Computed properties of Y3Sc2Al2N7 (R-3m)

The starting structure is that of ScN (Fm-3m), with 3/7 of the Sc replaced by Y and 2/7 of the Sc replaced by Al in one ordered arrangement.

Structure relaxed by r2SCAN in our DFT code. Also run on that structure: the hybrid HSE06 (our DFT code).

Computing times, on virtual CPUs of a shared AMD EPYC server
Method | k-points | One run
r2SCAN (our DFT code) | 8×8×8 | 74 s on 1 CPU
r2SCAN+D3(BJ)-ATM (our DFT code) | 8×8×8 | 38 s on 1 CPU
HSE06 (our DFT code) | 5×5×5 | 36 s on 4 CPUs
PBE0 (our DFT code) | 5×5×5 | 37 s on 4 CPUs
One run is the wall time to compute the 14-atom cell from scratch, at fixed geometry with those k-points, plus any analysis of its bands, orbitals and charges, which differs between methods.

For the thermal conductivity, force constants were fitted to randomly displaced supercells, with k-meshes of their own, for the phonons' Boltzmann equation with three-phonon, four-phonon and isotope scattering. The crystal is perfect, ordered and at its 0 K volume, and conduction and scattering by electrons are left out. With r2SCAN or PBEsol, half of about 90 measured crystals came within a fifth and nine in ten within a factor of 2, not counting the softest and most anharmonic, for which no value is given. Heat that tunnels between modes is added, by Wigner's formula. Where vibrations are sensitive to thermal motion, as here, PBEsol has typically come out a sixth too low. A random alloy can conduct several times less than an ordered one, and tens of times less if its masses differ widely.

The crystal is trigonal (R-3m). Its primitive cell in POSCAR format:
Y3Sc2Al2N7
1.0
1.617 2.8008 0
-1.617 2.8008 0
0 -1.8672 18.3397
N Al Sc Y
7 2 2 3
Direct
0.6401 0.6401 0.9204
0.9207 0.9207 0.762
0.2134 0.2134 0.6403
0.5 0.5 0.5
0.7866 0.7866 0.3597
0.0793 0.0793 0.238
0.3599 0.3599 0.0796
0.5671 0.5671 0.7014
0.4329 0.4329 0.2986
0.8568 0.8568 0.5705
0.1432 0.1432 0.4295
0 0 0
0.2802 0.2802 0.8407
0.7198 0.7198 0.1593

Property | r2SCAN | HSE06
Band gap (eV) | 0.54 | 1.09
Formation energy (eV/atom) | −1.699 | n/a
Volume per atom (Å³) | 11.87 | n/a
Mean lattice thermal conductivity at 300 K (W/(m K)) | 4.64 | n/a

In r2SCAN the gap is indirect; the valence edge is mainly N p; the conduction edge is mainly Y d. PBE0 typically makes a semiconductor's gap 0.5 eV too wide. The hybrid PBE0 in our DFT code disagrees on the band gap, giving 1.76 eV. Local-orbital PBEsol in the program CP2K disagrees on the band gap, giving 0.05 eV.

At 0 K, r2SCAN finds no imaginary vibration at the zone centre.